Relaxed structures: MnCo2In3

In MnCo2In3, every Co atom was replaced by Fe or Ru. Each began in the structure of MnCo2In3, and the atoms and the lattice relaxed within its symmetry.

MnCo2In3 (P4/mmm), spin-polarized, relaxed in LDA (our DFT code):
{"group": "P4/mmm", "cell": {"a": 2.982, "c": 9.811}, "sites": [["Co", "2g", 0, 0, 0.3404], ["In", "1d", 0.5, 0.5, 0.5], ["In", "2h", 0.5, 0.5, 0.1791], ["Mn", "1a", 0, 0, 0]]}

MnRu2In3 (P4/mmm), spin-polarized, relaxed in LDA (our DFT code):
{"group": "P4/mmm", "cell": {"a": 3.194, "c": 9.265}, "sites": [["In", "1d", 0.5, 0.5, 0.5], ["In", "2h", 0.5, 0.5, 0.1678], ["Mn", "1a", 0, 0, 0], ["Ru", "2g", 0, 0, 0.3268]]}

MnRu2In3 (P4/mmm), spin-polarized, relaxed in r2SCAN (our DFT code):
{"group": "P4/mmm", "cell": {"a": 3.303, "c": 9.276}, "sites": [["In", "1d", 0.5, 0.5, 0.5], ["In", "2h", 0.5, 0.5, 0.1725], ["Mn", "1a", 0, 0, 0], ["Ru", "2g", 0, 0, 0.3246]]}

MnRu2In3 (P4/mmm), held on the lattice of MnCo2In3, spin-polarized, relaxed in PBEsol (VASP):
{"group": "P4/mmm", "cell": {"a": 3.02, "c": 10.001}, "sites": [["In", "1d", 0.5, 0.5, 0.5], ["In", "2h", 0.5, 0.5, 0.168], ["Mn", "1a", 0, 0, 0], ["Ru", "2g", 0, 0, 0.3315]]}

MnRu2In3 (P4/mmm), held on the lattice of MnCo2In3, spin-polarized, relaxed in LDA (our DFT code):
{"group": "P4/mmm", "cell": {"a": 2.982, "c": 9.811}, "sites": [["In", "1d", 0.5, 0.5, 0.5], ["In", "2h", 0.5, 0.5, 0.1647], ["Mn", "1a", 0, 0, 0], ["Ru", "2g", 0, 0, 0.3298]]}

MnRu2In3 (P4/mmm), held on the lattice of MnCo2In3, spin-polarized, relaxed in r2SCAN (our DFT code):
{"group": "P4/mmm", "cell": {"a": 3.122, "c": 9.971}, "sites": [["In", "1d", 0.5, 0.5, 0.5], ["In", "2h", 0.5, 0.5, 0.1762], ["Mn", "1a", 0, 0, 0], ["Ru", "2g", 0, 0, 0.334]]}
